Relaxed structures from a DFT study of interstitial Ar in SiC (F-43m)

They can include metastable forms and reference structures, such as a clean host or a free molecule. Learned potentials proposed many of the starting structures, and made any amorphous part.

A periodic cell (ArC36Si36, charge +2), relaxed in HSE06:
73
Lattice="0 -4.3567 8.7134 8.7134 0 4.3567 -4.3567 8.7134 0" pbc="T T T"
C 1.113 1.081 1.096
C -1.055 3.255 1.108
Si -2.156 4.429 2.116
Si 2.2 0.002 2.187
Si 0.033 2.163 2.196
Si 2.223 4.372 2.206
Si 0.029 6.558 2.186
C -1.067 5.458 3.247
C 3.316 5.474 3.247
C 1.094 -1.081 3.265
C -1.112 1.088 3.281
C 3.281 1.099 3.269
C 1.106 3.276 3.26
C 1.104 7.651 3.272
Si -2.197 2.363 4.13
Si 2.187 2.19 4.339
Si 0.014 4.363 4.341
Si -2.155 6.538 4.334
Si 0.012 -0.001 4.366
Si 4.353 -0.003 4.362
Si 4.397 4.386 4.357
Si 2.19 6.554 4.356
Si 6.541 2.07 4.492
C 3.269 -1.093 5.443
C 1.092 1.088 5.419
C -1.095 3.233 5.412
C 3.262 3.302 5.403
C -3.203 5.393 5.401
C 1.092 5.458 5.427
C 5.463 5.494 5.413
C 3.274 7.642 5.441
C 5.425 1.042 5.505
Si 0.142 -2.297 6.523
Si 2.161 0.001 6.495
Si 0.049 2.163 6.525
Si 4.324 2.213 6.485
Si -2.141 4.339 6.509
Si 2.18 4.383 6.511
Si 0.007 6.533 6.527
Si 4.363 6.563 6.52
Si 6.533 -0.022 6.557
C 5.405 3.392 7.482
C 1.128 -1.113 7.634
C 5.447 -1.082 7.649
C 3.197 1.135 7.555
C -3.259 3.26 7.576
C 1.077 3.296 7.597
C -1.08 5.44 7.61
C 3.253 5.493 7.593
C -0.903 1.027 7.78
Si 4.236 -0.012 8.588
Si 2.214 -2.201 8.728
Si 6.532 -2.18 8.732
Si -2.141 2.189 8.729
Si 2.15 2.224 8.688
Si -4.326 4.354 8.724
Si 0.004 4.374 8.704
Si 4.338 4.418 8.657
Si 0.162 -0.02 8.846
C 5.015 1.498 9.356
C 3.163 3.413 9.745
C 5.421 -3.23 9.8
C 7.741 -1.204 9.831
C 3.293 -1.064 9.813
C -1.065 3.281 9.799
C 1.173 1.122 9.861
Ar 6.192 0.994 10.534
Si 4.374 -2.171 10.902
Si 4.159 2.378 10.854
Si 2.128 4.43 10.892
Si 7.103 -0.632 11.443
C 7.646 -3.256 11.994
C 5.492 -1.193 12.094

A periodic cell (ArC36Si36, charge +1, net moment 1 μB), relaxed in HSE06:
73
Lattice="0 -4.3567 8.7134 8.7134 0 4.3567 -4.3567 8.7134 0" pbc="T T T"
C 1.112 1.081 1.095
C -1.053 3.249 1.133
Si -2.153 4.424 2.118
Si 2.2 0.002 2.187
Si 0.03 2.165 2.203
Si 0.027 6.556 2.184
C -1.07 5.46 3.248
C 3.313 5.48 3.245
C 1.095 -1.081 3.264
C -1.114 1.087 3.283
C 3.28 1.1 3.269
C 1.112 3.277 3.261
C 1.098 7.647 3.271
Si -2.203 2.364 4.131
Si 2.187 2.19 4.341
Si 0.014 4.364 4.338
Si 4.399 4.381 4.348
Si -2.159 6.539 4.337
Si 0.003 -0.008 4.368
Si 4.355 -0.001 4.36
Si 2.19 6.556 4.355
Si 6.562 2.083 4.47
C 3.27 -1.092 5.439
C 1.088 1.087 5.42
C -1.096 3.238 5.406
C 3.262 3.303 5.404
C -3.211 5.399 5.408
C 1.092 5.458 5.428
C 5.466 5.494 5.41
C 3.274 7.635 5.449
C 5.432 1.049 5.497
Si 0.121 -2.283 6.544
Si 2.162 -0.004 6.497
Si 0.042 2.167 6.528
Si 4.329 2.214 6.482
Si -2.145 4.34 6.509
Si 2.183 4.382 6.514
Si 0.005 6.535 6.528
Si 4.365 6.56 6.523
Si 6.532 -0.019 6.556
C 3.197 1.135 7.548
C 5.402 3.395 7.483
C 1.157 -1.117 7.638
C 5.441 -1.08 7.648
C -3.255 3.258 7.578
C 1.08 3.298 7.596
C -1.076 5.435 7.611
C 3.251 5.492 7.595
C -0.907 1.054 7.773
Si 4.232 -0.005 8.586
Si 2.221 -2.198 8.726
Si 6.536 -2.17 8.735
Si -2.134 2.191 8.721
Si 2.148 2.222 8.684
Si -4.329 4.34 8.721
Si 0.007 4.372 8.707
Si 4.337 4.419 8.661
Si 0.144 -0.038 8.826
C 5.01 1.506 9.354
C 3.16 3.409 9.739
C 5.423 -3.229 9.804
C 7.733 -1.196 9.82
C 3.294 -1.062 9.815
C -1.065 3.283 9.802
C 1.165 1.119 9.853
Ar 6.184 0.974 10.526
Si 4.378 -2.161 10.908
Si 2.219 0.019 10.915
Si 4.162 2.382 10.851
Si 2.132 4.421 10.896
Si 7.141 -0.65 11.481
C 7.65 -3.298 11.996
C 5.481 -1.185 12.086

A periodic cell (ArC36Si36), relaxed in HSE06:
73
Lattice="0 -4.3567 8.7134 8.7134 0 4.3567 -4.3567 8.7134 0" pbc="T T T"
Si -4.331 8.684 0.005
C 1.11 1.08 1.095
C -1.052 3.245 1.159
Si -2.15 4.42 2.122
Si 2.201 0.001 2.189
Si 0.028 2.168 2.212
Si 0.026 6.556 2.18
C -1.07 5.464 3.249
C 3.31 5.484 3.243
C 1.098 -1.081 3.264
C -1.114 1.087 3.286
C 3.279 1.1 3.269
C 1.117 3.278 3.264
C 1.093 7.644 3.269
Si -2.206 2.368 4.129
Si 2.188 2.191 4.343
Si 0.011 4.362 4.335
Si 4.399 4.378 4.341
Si -2.162 6.539 4.34
Si -0.004 -0.014 4.367
Si 4.358 0.002 4.359
Si 2.192 6.561 4.352
Si 6.586 2.099 4.451
C 3.271 -1.092 5.435
C 1.085 1.086 5.42
C -1.098 3.24 5.402
C 3.262 3.305 5.405
C -3.218 5.406 5.417
C 1.093 5.459 5.427
C 5.469 5.493 5.408
C 5.44 1.055 5.489
C 3.275 7.631 5.457
Si 2.164 -0.008 6.498
Si 0.036 2.171 6.531
Si 4.334 2.215 6.479
Si -2.147 4.341 6.511
Si 2.184 4.38 6.516
Si 0.004 6.536 6.53
Si 4.367 6.559 6.527
Si 0.103 -2.267 6.569
Si 6.532 -0.016 6.556
C 3.198 1.137 7.541
C 5.399 3.398 7.484
C 1.185 -1.121 7.64
C 5.435 -1.079 7.646
C -3.252 3.255 7.579
C 1.084 3.298 7.594
C -1.072 5.43 7.612
C 3.25 5.492 7.595
C -0.912 1.069 7.766
Si 4.226 0 8.583
Si 2.229 -2.195 8.725
Si 6.539 -2.162 8.734
Si -2.128 2.194 8.715
Si 2.146 2.219 8.681
Si 0.01 4.368 8.707
Si 4.334 4.421 8.666
Si 0.127 -0.063 8.807
C 5.003 1.514 9.353
C 3.155 3.408 9.733
C 5.425 -3.228 9.807
C 7.728 -1.191 9.81
C 3.295 -1.061 9.815
C 1.156 1.113 9.845
C -1.066 3.285 9.804
Ar 6.175 0.963 10.519
Si 4.379 -2.153 10.914
Si 2.217 0.018 10.911
Si 4.16 2.391 10.852
Si 2.135 4.414 10.899
Si 7.165 -0.662 11.504
C 7.653 -3.33 11.998
C 5.472 -1.178 12.08

A periodic cell (ArC36Si36, charge +2), relaxed in DD-RSH-CAM:
73
Lattice="0 -4.3567 8.7134 8.7134 0 4.3567 -4.3567 8.7134 0" pbc="T T T"
C 1.113 1.081 1.095
C -1.056 3.255 1.108
Si -2.157 4.429 2.117
Si 2.2 0.002 2.186
Si 0.033 2.163 2.196
Si 2.223 4.372 2.207
Si 0.029 6.557 2.186
C -1.067 5.458 3.247
C 3.316 5.473 3.247
C 1.094 -1.081 3.265
C -1.113 1.088 3.281
C 3.281 1.099 3.269
C 1.106 3.276 3.26
C 1.104 7.65 3.272
Si -2.197 2.363 4.131
Si 2.187 2.19 4.339
Si 0.014 4.363 4.342
Si -2.155 6.539 4.334
Si 0.012 0 4.366
Si 4.353 -0.003 4.362
Si 4.397 4.386 4.357
Si 2.19 6.554 4.356
Si 6.541 2.07 4.491
C 3.269 -1.092 5.443
C 1.092 1.088 5.419
C -1.095 3.233 5.413
C 3.263 3.302 5.403
C -3.203 5.393 5.401
C 1.092 5.458 5.427
C 5.463 5.493 5.413
C 3.274 7.641 5.441
C 5.425 1.042 5.505
Si 0.141 -2.296 6.522
Si 2.161 0.002 6.495
Si 0.049 2.163 6.525
Si 4.324 2.213 6.485
Si -2.141 4.339 6.509
Si 2.18 4.383 6.511
Si 0.007 6.533 6.527
Si 4.363 6.563 6.52
Si 6.533 -0.022 6.557
C 5.405 3.392 7.483
C 1.128 -1.112 7.633
C 5.447 -1.082 7.649
C 3.198 1.135 7.556
C -3.259 3.26 7.576
C 1.077 3.296 7.597
C -1.08 5.44 7.61
C 3.253 5.492 7.594
C -0.901 1.029 7.782
Si 4.236 -0.012 8.588
Si 2.214 -2.201 8.728
Si 6.532 -2.18 8.732
Si -2.141 2.189 8.73
Si 2.149 2.224 8.688
Si -4.326 4.354 8.724
Si 0.004 4.374 8.704
Si 4.339 4.418 8.657
Si 0.161 -0.02 8.846
C 5.013 1.5 9.354
C 3.164 3.412 9.745
C 5.421 -3.23 9.8
C 7.741 -1.204 9.83
C 3.293 -1.064 9.814
C -1.064 3.281 9.799
C 1.174 1.121 9.862
Ar 6.192 0.994 10.535
Si 4.374 -2.171 10.901
Si 4.16 2.377 10.854
Si 2.128 4.429 10.891
Si 7.102 -0.629 11.441
C 7.645 -3.256 11.993
C 5.491 -1.194 12.093

A periodic cell (ArC36Si36, charge +1, net moment 1 μB), relaxed in DD-RSH-CAM:
73
Lattice="0 -4.3567 8.7134 8.7134 0 4.3567 -4.3567 8.7134 0" pbc="T T T"
C 1.111 1.081 1.094
C -1.054 3.25 1.132
Si -2.154 4.424 2.118
Si 2.2 0.002 2.187
Si 0.03 2.166 2.202
Si 0.027 6.556 2.184
C -1.07 5.46 3.248
C 3.313 5.479 3.245
C 1.095 -1.081 3.264
C -1.114 1.087 3.283
C 3.28 1.1 3.268
C 1.111 3.276 3.261
C 1.098 7.647 3.27
Si -2.202 2.363 4.131
Si 2.187 2.19 4.341
Si 0.014 4.363 4.338
Si 4.399 4.381 4.349
Si -2.159 6.54 4.337
Si 0.004 -0.007 4.368
Si 4.356 -0.001 4.36
Si 2.19 6.556 4.355
Si 6.561 2.083 4.47
C 3.27 -1.092 5.439
C 1.089 1.087 5.42
C -1.096 3.238 5.407
C 3.262 3.303 5.404
C -3.211 5.399 5.408
C 1.092 5.457 5.429
C 5.466 5.493 5.411
C 3.274 7.635 5.449
C 5.432 1.048 5.497
Si 0.121 -2.282 6.543
Si 2.162 -0.003 6.497
Si 0.042 2.167 6.528
Si 4.329 2.214 6.482
Si -2.145 4.34 6.509
Si 2.183 4.381 6.514
Si 0.005 6.535 6.528
Si 4.365 6.561 6.524
Si 6.532 -0.019 6.556
C 3.198 1.135 7.548
C 5.403 3.394 7.484
C 1.156 -1.116 7.637
C 5.442 -1.081 7.648
C -3.255 3.258 7.578
C 1.08 3.298 7.596
C -1.076 5.435 7.611
C 3.251 5.492 7.595
C -0.906 1.054 7.774
Si 4.232 -0.005 8.586
Si 2.221 -2.198 8.725
Si 6.536 -2.17 8.735
Si -2.135 2.191 8.722
Si 2.148 2.222 8.685
Si -4.33 4.34 8.721
Si 0.007 4.372 8.707
Si 4.337 4.419 8.662
Si 0.145 -0.037 8.827
C 5.009 1.507 9.353
C 3.16 3.409 9.74
C 5.423 -3.229 9.804
C 7.733 -1.196 9.819
C 3.293 -1.062 9.815
C -1.065 3.283 9.803
C 1.165 1.119 9.854
Ar 6.184 0.975 10.527
Si 4.377 -2.161 10.908
Si 2.22 0.019 10.915
Si 4.163 2.382 10.851
Si 2.132 4.421 10.895
Si 7.139 -0.647 11.478
C 7.65 -3.297 11.995
C 5.48 -1.185 12.085

A periodic cell (ArC36Si36), relaxed in DD-RSH-CAM:
73
Lattice="0 -4.3567 8.7134 8.7134 0 4.3567 -4.3567 8.7134 0" pbc="T T T"
C 1.11 1.081 1.095
C -1.053 3.246 1.155
Si -2.15 4.42 2.122
Si 2.201 0.001 2.188
Si 0.027 2.17 2.211
Si 0.026 6.557 2.181
C -1.07 5.463 3.249
C 3.31 5.483 3.243
C 1.098 -1.081 3.264
C -1.114 1.087 3.286
C 3.28 1.1 3.269
C 1.117 3.278 3.264
C 1.094 7.644 3.269
Si -2.206 2.368 4.129
Si 2.188 2.192 4.342
Si 0.011 4.361 4.335
Si 4.399 4.378 4.341
Si -2.162 6.54 4.34
Si -0.004 -0.014 4.367
Si 4.358 0.001 4.358
Si 2.192 6.562 4.352
Si 6.582 2.098 4.452
C 3.271 -1.092 5.435
C 1.085 1.086 5.42
C -1.097 3.24 5.403
C 3.262 3.304 5.405
C -3.218 5.405 5.416
C 1.093 5.458 5.428
C 5.469 5.493 5.409
C 5.439 1.054 5.489
C 3.275 7.632 5.456
Si 2.164 -0.008 6.498
Si 0.036 2.171 6.531
Si 4.334 2.215 6.48
Si -2.147 4.34 6.511
Si 2.185 4.38 6.517
Si 0.004 6.536 6.53
Si 4.366 6.56 6.527
Si 0.104 -2.267 6.566
Si 6.533 -0.017 6.557
C 3.199 1.136 7.542
C 5.399 3.397 7.484
C 1.182 -1.12 7.639
C 5.436 -1.08 7.646
C -3.252 3.255 7.579
C 1.084 3.297 7.594
C -1.073 5.43 7.612
C 3.251 5.492 7.595
C -0.911 1.069 7.768
Si 4.227 -0.002 8.583
Si 2.228 -2.195 8.724
Si 6.539 -2.162 8.734
Si -2.129 2.194 8.715
Si 2.147 2.22 8.681
Si -4.331 4.328 8.718
Si 0.009 4.368 8.706
Si 4.335 4.42 8.665
Si 0.13 -0.06 8.809
C 5.002 1.514 9.352
C 3.157 3.408 9.734
C 5.425 -3.229 9.807
C 7.728 -1.191 9.81
C 3.295 -1.061 9.815
C 1.157 1.113 9.846
C -1.066 3.284 9.805
Ar 6.177 0.965 10.521
Si 4.379 -2.153 10.914
Si 2.218 0.018 10.912
Si 4.16 2.391 10.853
Si 2.135 4.414 10.899
Si 7.162 -0.659 11.501
C 7.652 -3.326 11.997
C 5.472 -1.178 12.079
